Relaxed structures: InPS4

In InPS4, one P atom in 5 was replaced by Si, Ge or Sn. All runs used one cell of 30 atoms, in which the atoms and the lattice relaxed.

Si substituting for P in InPS4 (I-4), 1 in 5, relaxed in LDA:
{"group": "I-4", "cell": {"a": 12.201, "c": 9.088}, "sites": [["In", "2a", 0, 0, 0], ["In", "8g", 0.1025, 0.6976, 0.5011], ["P", "8g", 0.0994, 0.1993, 0.2528], ["S", "8g", 0.0271, 0.3558, 0.8735], ["S", "8g", 0.0405, 0.829, 0.1349], ["S", "8g", 0.0615, 0.8739, 0.6245], ["S", "8g", 0.0725, 0.3392, 0.3712], ["S", "8g", 0.2251, 0.7611, 0.8669], ["Si", "2d", 0, 0.5, 0.75]]}

Ge substituting for P in InPS4 (I-4), 1 in 5, relaxed in LDA:
{"group": "I-4", "cell": {"a": 12.197, "c": 9.139}, "sites": [["Ge", "2c", 0, 0.5, 0.25], ["In", "2b", 0, 0, 0.5], ["In", "8g", 0.1035, 0.3013, 0.9968], ["P", "8g", 0.1007, 0.8014, 0.754], ["S", "8g", 0.0289, 0.6494, 0.38], ["S", "8g", 0.039, 0.1707, 0.6355], ["S", "8g", 0.0612, 0.1262, 0.1226], ["S", "8g", 0.0727, 0.6612, 0.8707], ["S", "8g", 0.2238, 0.2406, 0.3641]]}

Sn substituting for P in InPS4 (I-4), 1 in 5, relaxed in LDA:
{"group": "I-4", "cell": {"a": 12.155, "c": 9.321}, "sites": [["In", "2b", 0, 0, 0.5], ["In", "8g", 0.1065, 0.2982, 0.989], ["P", "8g", 0.1016, 0.8032, 0.7569], ["S", "8g", 0.0341, 0.6605, 0.3904], ["S", "8g", 0.0389, 0.1679, 0.6404], ["S", "8g", 0.0604, 0.126, 0.119], ["S", "8g", 0.0717, 0.6618, 0.869], ["S", "8g", 0.2207, 0.2426, 0.3579], ["Sn", "2c", 0, 0.5, 0.25]]}
